Relaxed structures: KRuO3

In KRuO3, a fraction x of the Ru atoms was replaced by Fe. Every composition used one cell of 10 atoms with 2 of these sites, and the atoms and the lattice relaxed.

KRuO3 (R-3m), relaxed in PBEsol (VASP):
{"group": "R-3m", "cell": {"a": 5.359, "c": 17.008}, "sites": [["K", "6c", 0, 0, 0.1248], ["O", "18h", 0.0022, 0.5011, 0.9313], ["Ru", "6c", 0, 0, 0.3341]]}

K2FeRuO6 (R3m), spin-polarized, unstable to distortion according to a learned potential, relaxed in PBEsol (VASP):
{"group": "R3m", "cell": {"a": 5.198, "c": 17.151}, "sites": [["Fe", "3a", 0, 0, 0.3339], ["K", "3a", 0, 0, 0.1247], ["K", "3a", 0, 0, 0.8752], ["O", "9b", 0.0044, 0.5022, 0.0668], ["O", "9b", 0.0079, 0.5039, 0.9333], ["Ru", "3a", 0, 0, 0.666]]}

KFeO3 (R-3m), unstable to distortion according to a learned potential, relaxed in PBEsol (VASP):
{"group": "R-3m", "cell": {"a": 5.035, "c": 17.178}, "sites": [["Fe", "6c", 0, 0, 0.3338], ["K", "6c", 0, 0, 0.1237], ["O", "18h", 0.0013, 0.5006, 0.9353]]}
